Hexagonal Li2NCl from first principles

The starting structure is that of LiO (P6_3/mmc), with O replaced by equal parts of N and Cl in one ordered arrangement.

PBE: plane-wave DFT (VASP), gave the structure
PET-MAD-S 1.6: machine-learned potential, relaxed for itself

Computing times, on virtual CPUs of a shared server
Method | k-points | One run
PBE (VASP) | 12×12×4 | 90 s on 1 CPU
SCAN (VASP) | 12×12×4 | 6.7 min on 1 CPU
PET-MAD-S 1.6 | n/a | under 1 s on 1 CPU
One run is the wall time to compute the 8-atom cell from scratch, at fixed geometry with those k-points, plus any analysis of its bands, orbitals and charges, which differs between methods.

A machine-learned potential finds that this structure, once disturbed, distorts and gains at least 29 meV per atom. The density of states is a broadened average over interpolated bands, and can be 20% or more from the value at the Fermi level itself.

The crystal is hexagonal (P-6m2). Its primitive cell in POSCAR format:
Li2NCl
1.0
3.4038 0 0
-1.7019 2.9478 0
0 0 10.5344
Li N Cl
4 2 2
Direct
0.6667 0.3333 0.6999
0.6667 0.3333 0.3001
0 0 0
0.3333 0.6667 0.5
0 0 0.4393
0 0 0.5607
0.3333 0.6667 0.8445
0.3333 0.6667 0.1555

Method | Formation energy (eV/atom) | Volume per atom (Å³) | Density of states at E_F (states/eV per atom)
PBE | −1.020 | 13.21 | 0.15
PET-MAD-S 1.6 | −1.146 | 12.91 | n/a

It has no band gap in PBE, and the states at the Fermi level are mainly N p.

At 0 K, PET-MAD-S 1.6 finds it unstable against strain.